Relaxed structures: ScIn2N3

Biaxial strain was applied to ScIn2N3 in the (0001) plane. Positive strain is tensile. Indices refer to the conventional cell of the ordered crystal (P-3m1). On the cubic axes of the simpler crystal in which Sc and In aren't told apart, (0001) is of the type {111}. The atoms and the rest of the lattice relaxed, so that the only stress is the imposed one.

ScIn2N3 (P-3m1), relaxed in r2SCAN+rVV10 (VASP):
{"group": "P-3m1", "cell": {"a": 3.268, "c": 7.906}, "sites": [["In", "2d", "1/3", "2/3", 0.1709], ["N", "1a", 0, 0, 0], ["N", "2d", "1/3", "2/3", 0.6574], ["Sc", "1b", 0, 0, 0.5]]}

ScIn2N3 (P-3m1), -0.75% biaxial strain in the (0001) plane, relaxed in r2SCAN (VASP):
{"group": "P-3m1", "cell": {"a": 3.251, "c": 7.955}, "sites": [["In", "2d", "1/3", "2/3", 0.1709], ["N", "1a", 0, 0, 0], ["N", "2d", "1/3", "2/3", 0.6574], ["Sc", "1b", 0, 0, 0.5]]}

ScIn2N3 (P-3m1), -0.75% biaxial strain in the (0001) plane, relaxed in PBEsol (Quantum ESPRESSO):
{"group": "P-3m1", "cell": {"a": 3.232, "c": 7.896}, "sites": [["In", "2d", "1/3", "2/3", 0.1716], ["N", "1a", 0, 0, 0], ["N", "2d", "1/3", "2/3", 0.656], ["Sc", "1b", 0, 0, 0.5]]}

ScIn2N3 (P-3m1), -0.75% biaxial strain in the (0001) plane, relaxed in r2SCAN+rVV10 (VASP):
{"group": "P-3m1", "cell": {"a": 3.243, "c": 7.938}, "sites": [["In", "2d", "1/3", "2/3", 0.1709], ["N", "1a", 0, 0, 0], ["N", "2d", "1/3", "2/3", 0.6574], ["Sc", "1b", 0, 0, 0.5]]}

ScIn2N3 (P-3m1), -1.5% biaxial strain in the (0001) plane, relaxed in r2SCAN+rVV10 (VASP):
{"group": "P-3m1", "cell": {"a": 3.219, "c": 7.97}, "sites": [["In", "2d", "1/3", "2/3", 0.1708], ["N", "1a", 0, 0, 0], ["N", "2d", "1/3", "2/3", 0.6575], ["Sc", "1b", 0, 0, 0.5]]}

ScIn2N3 (P-3m1), -2.25% biaxial strain in the (0001) plane, relaxed in r2SCAN (VASP):
{"group": "P-3m1", "cell": {"a": 3.201, "c": 8.019}, "sites": [["In", "2d", "1/3", "2/3", 0.1708], ["N", "1a", 0, 0, 0], ["N", "2d", "1/3", "2/3", 0.6575], ["Sc", "1b", 0, 0, 0.5]]}

ScIn2N3 (P-3m1), -2.25% biaxial strain in the (0001) plane, relaxed in PBEsol (Quantum ESPRESSO):
{"group": "P-3m1", "cell": {"a": 3.184, "c": 7.963}, "sites": [["In", "2d", "1/3", "2/3", 0.1715], ["N", "1a", 0, 0, 0], ["N", "2d", "1/3", "2/3", 0.6562], ["Sc", "1b", 0, 0, 0.5]]}

ScIn2N3 (P-3m1), -2.25% biaxial strain in the (0001) plane, relaxed in r2SCAN+rVV10 (VASP):
{"group": "P-3m1", "cell": {"a": 3.194, "c": 8.003}, "sites": [["In", "2d", "1/3", "2/3", 0.1708], ["N", "1a", 0, 0, 0], ["N", "2d", "1/3", "2/3", 0.6575], ["Sc", "1b", 0, 0, 0.5]]}

ScIn2N3 (P-3m1), -2.25% biaxial strain in the (0001) plane, other dimensions held, relaxed in r2SCAN (VASP):
{"group": "P-3m1", "cell": {"a": 3.201, "c": 7.924}, "sites": [["In", "2d", "1/3", "2/3", 0.1709], ["N", "1a", 0, 0, 0], ["N", "2d", "1/3", "2/3", 0.6575], ["Sc", "1b", 0, 0, 0.5]]}

ScIn2N3 (P-3m1), -2.25% biaxial strain in the (0001) plane, other dimensions held, relaxed in PBEsol (Quantum ESPRESSO):
{"group": "P-3m1", "cell": {"a": 3.184, "c": 7.863}, "sites": [["In", "2d", "1/3", "2/3", 0.1716], ["N", "1a", 0, 0, 0], ["N", "2d", "1/3", "2/3", 0.6561], ["Sc", "1b", 0, 0, 0.5]]}

ScIn2N3 (P-3m1), -2.25% biaxial strain in the (0001) plane, other dimensions held, relaxed in r2SCAN+rVV10 (VASP):
{"group": "P-3m1", "cell": {"a": 3.194, "c": 7.906}, "sites": [["In", "2d", "1/3", "2/3", 0.1709], ["N", "1a", 0, 0, 0], ["N", "2d", "1/3", "2/3", 0.6575], ["Sc", "1b", 0, 0, 0.5]]}
